Relaxed structures: AlIn3P2As2

In AlIn3P2As2, every P atom was replaced by N or Sb. Each began in the structure of AlIn3P2As2, and the atoms and the lattice relaxed within its symmetry.

AlIn3N2As2 (Pm), relaxed in PBEsol (VASP):
{"group": "Pm", "cell": {"a": 5.172, "b": 3.652, "c": 8.004, "beta": 91.26}, "sites": [["Al", "1a", 0.9557, 0, 0.4173], ["As", "1a", 0.2178, 0, 0.1558], ["As", "1b", 0.7188, 0.5, 0.858], ["In", "1a", 0.0714, 0, 0.8374], ["In", "1b", 0.4536, 0.5, 0.5753], ["In", "1b", 0.5741, 0.5, 0.1666], ["N", "1a", 0.2209, 0, 0.582], ["N", "1b", 0.7876, 0.5, 0.4076]]}
